Relaxed structures: Mg4ZnS4Se

In Mg4ZnS4Se, a fraction x of the Se atoms was replaced by Te. Every composition used one cell of 20 atoms with 2 of these sites, and the atoms and the lattice relaxed.

Mg4ZnS4Se (Cm), relaxed in PBEsol (VASP):
{"group": "Cm", "cell": {"a": 6.917, "b": 3.998, "c": 16.453, "beta": 98.02}, "sites": [["Mg", "2a", 0.0002, 0, 0.0019], ["Mg", "2a", 0.1001, 0.5, 0.8019], ["Mg", "2a", 0.2005, 0, 0.602], ["Mg", "2a", 0.4007, 0, 0.2021], ["S", "2a", 0.0504, 0.5, 0.6516], ["S", "2a", 0.2502, 0.5, 0.2504], ["S", "2a", 0.3503, 0, 0.0517], ["S", "2a", 0.4502, 0.5, 0.8517], ["Se", "2a", 0.1488, 0, 0.4439], ["Zn", "2a", 0.2985, 0.5, 0.3928]]}

Mg8Zn2S8TeSe (Cm), relaxed in r2SCAN (VASP):
{"group": "Cm", "cell": {"a": 32.943, "b": 4.043, "c": 6.991, "beta": 94.13}, "sites": [["Mg", "2a", 0.0008, 0, 0.0009], ["Mg", "2a", 0.0012, 0.5, 0.4995], ["Mg", "2a", 0.0987, 0, 0.6995], ["Mg", "2a", 0.1004, 0.5, 0.2011], ["Mg", "2a", 0.3013, 0.5, 0.601], ["Mg", "2a", 0.307, 0, 0.1017], ["Mg", "2a", 0.4021, 0, 0.7985], ["Mg", "2a", 0.403, 0.5, 0.3024], ["S", "2a", 0.0243, 0, 0.6748], ["S", "2a", 0.0254, 0.5, 0.1747], ["S", "2a", 0.1219, 0.5, 0.8716], ["S", "2a", 0.1233, 0, 0.3775], ["S", "2a", 0.3272, 0, 0.7712], ["S", "2a", 0.3285, 0.5, 0.2803], ["S", "2a", 0.426, 0.5, 0.9749], ["S", "2a", 0.4267, 0, 0.4751], ["Se", "2a", 0.2218, 0.5, 0.5742], ["Te", "2a", 0.223, 0, 0.0749], ["Zn", "2a", 0.1928, 0.5, 0.8851], ["Zn", "2a", 0.1945, 0, 0.411]]}

Mg4ZnS4Te (Cm), relaxed in PBEsol (VASP):
{"group": "Cm", "cell": {"a": 7.046, "b": 4.075, "c": 16.657, "beta": 98.05}, "sites": [["Mg", "2a", 0.0005, 0, 0.0026], ["Mg", "2a", 0.1023, 0.5, 0.8081], ["Mg", "2a", 0.2043, 0, 0.6138], ["Mg", "2a", 0.3991, 0, 0.1972], ["S", "2a", 0.0529, 0.5, 0.6593], ["S", "2a", 0.2472, 0.5, 0.241], ["S", "2a", 0.3493, 0, 0.0484], ["S", "2a", 0.451, 0.5, 0.8538], ["Te", "2a", 0.1488, 0, 0.4444], ["Zn", "2a", 0.2945, 0.5, 0.3814]]}

Mg4ZnS4Te (Cm), relaxed in r2SCAN (VASP):
{"group": "Cm", "cell": {"a": 7.057, "b": 4.081, "c": 16.712, "beta": 98.05}, "sites": [["Mg", "2a", 0.0005, 0, 0.0022], ["Mg", "2a", 0.1024, 0.5, 0.8081], ["Mg", "2a", 0.2045, 0, 0.6141], ["Mg", "2a", 0.3989, 0, 0.1967], ["S", "2a", 0.0531, 0.5, 0.6597], ["S", "2a", 0.2471, 0.5, 0.2407], ["S", "2a", 0.3493, 0, 0.0481], ["S", "2a", 0.4511, 0.5, 0.8538], ["Te", "2a", 0.1488, 0, 0.4451], ["Zn", "2a", 0.2943, 0.5, 0.3816]]}
